Relaxed structures: SiS2

In a sheet of SiS2, one Si atom in 8 was replaced by Ga or In. All runs used one cell of 24 atoms, in which the atoms and the in-plane lattice relaxed.

A sheet of SiS2, relaxed in PBE:
24
Lattice="-5.9407 8.1049 0 -5.9407 -8.1049 0 0 0 16.0676" pbc="T T F"
S -5.422 -2.834 6.497
S -8.392 -1.219 6.497
S -2.451 -1.219 6.497
S -5.422 5.271 6.497
S -5.685 -7.276 6.644
S -5.685 0.829 6.644
S -8.655 3.223 6.644
S -2.714 3.223 6.644
Si -9.362 -2.953 7.3
Si -3.422 -2.953 7.3
Si -6.392 -1.099 7.3
Si -6.392 7.006 7.3
Si -5.489 -7.006 8.767
Si -5.489 1.099 8.767
Si -8.46 2.953 8.767
Si -2.519 2.953 8.767
S -9.167 -3.223 9.424
S -3.226 -3.223 9.424
S -6.197 -0.829 9.424
S -6.197 7.276 9.424
S -6.46 -5.271 9.571
S -9.43 1.219 9.571
S -3.489 1.219 9.571
S -6.46 2.834 9.571

Ga substituting for Si in a sheet of SiS2, 1 in 8, spin-polarized, relaxed in PBE:
24
Lattice="-6.0207 7.9538 0 -5.9686 -7.9153 0 0 0 16.0676" pbc="T T F"
S -2.347 -1.073 6.293
S -5.567 -2.74 6.355
S -5.478 5.163 6.444
S -8.533 -1.076 6.526
S -2.727 3.157 6.641
S -5.59 -7.001 6.666
S -5.72 0.859 6.661
S -8.71 2.986 6.74
Si -6.451 6.926 7.201
Si -9.465 -2.849 7.284
Ga -3.461 -2.82 7.26
Si -6.5 -1.074 7.25
Si -5.499 -6.821 8.811
Si -5.528 1.062 8.797
Si -2.552 2.896 8.768
Si -8.538 2.894 8.868
S -6.328 7.115 9.349
S -9.291 -3.117 9.411
S -6.26 -0.874 9.387
S -3.193 -3.148 9.531
S -6.52 -5.095 9.59
S -3.513 1.151 9.569
S -9.573 1.205 9.73
S -6.526 2.737 9.678

In substituting for Si in a sheet of SiS2, 1 in 8, spin-polarized, relaxed in PBE:
24
Lattice="-6.0956 7.9782 0 -6.024 -7.9258 0 0 0 16.0676" pbc="T T F"
S -5.728 -2.699 6.201
S -2.226 -0.925 6.153
S -5.516 5.222 6.442
S -8.652 -1.032 6.554
S -5.808 0.894 6.645
S -2.772 3.193 6.636
S -5.53 -6.942 6.706
S -8.802 2.796 6.821
In -3.469 -2.781 7.202
Si -6.589 -1.055 7.188
Si -6.465 7.013 7.159
Si -9.562 -2.825 7.292
Si -5.596 1.043 8.783
Si -2.606 2.908 8.763
Si -5.568 -6.807 8.863
Si -8.649 2.826 8.961
S -6.27 -0.93 9.322
S -6.463 7.162 9.314
S -9.405 -3.12 9.418
S -3.573 1.155 9.541
S -6.632 -5.088 9.602
S -3.17 -3.23 9.643
S -6.627 2.654 9.744
S -9.757 1.198 9.857
